Trigonal Zr3Sn3N8 from first principles

This crystal was derived from Zr3Si3N8 (R3; itself made from Si3N4 by substitution) by replacing Si by Sn.

VASP relaxed the cell in PBE, with PBE PAW potentials (N, Zr_sv, Sn_d), a 520 eV cutoff, Gaussian smearing of 0.02 eV. That geometry also served for the hybrid HSE06@PBE (GPAW). A copy was also relaxed with the machine-learned potential MACE-MPA-0.

Computing times, on virtual CPUs of a shared server
Method | k-points | One run
PBE (VASP) | 5×5×5 | not given
mBJ (VASP) | 5×5×5 | not given
HSE06@PBE (GPAW) | 3×3×3 | 4.7 min on 6 CPUs
MACE-MPA-0 | n/a | under 1 s on 1 CPU
One run is the wall time to compute the 14-atom cell from scratch, at fixed geometry with those k-points, plus any analysis of its bands, orbitals and charges, which differs between methods.

The crystal is trigonal (R3). Its primitive cell in extended XYZ format, in Å:
14
Lattice="2.2146 -5.3829 -3.1078 2.2146 5.3829 -3.1078 2.2146 0 6.2156" pbc="T T T"
N 6.394 0 0
N 1.196 -0.234 2.943
N 1.196 -2.432 -1.674
N 1.196 2.666 -1.269
N 2.316 0.244 -3.245
N 2.316 2.689 1.833
N 3.031 0 0
N 2.316 -2.932 1.412
Sn 3.849 -0.688 -4.27
Sn 3.849 4.042 1.539
Sn 3.849 -3.354 2.731
Zr 2.785 0.656 1.943
Zr 2.785 -2.011 -0.404
Zr 2.785 1.355 -1.539

Zr has 4 N at 2.07 to 2.09 Å; Sn has 4 N at 2.07 to 2.09 Å.

Property | Method and value
Band gap (eV) | PBE gives 1.01, HSE06@PBE gives 2.02
Formation energy (eV/atom) | PBE gives −0.507, MACE-MPA-0 gives −0.500
Volume per atom (Å³) | PBE gives 15.88, MACE-MPA-0 gives 15.96
Bulk modulus (GPa) | MACE-MPA-0 gives 95
Harmonic-mean electron mass (m_e) | PBE gives 0.295

In PBE the gap is indirect; the valence edge is mainly N p; the conduction edge is mainly N s and Sn s.

At 0 K, MACE-MPA-0 finds no imaginary vibration at the zone centre.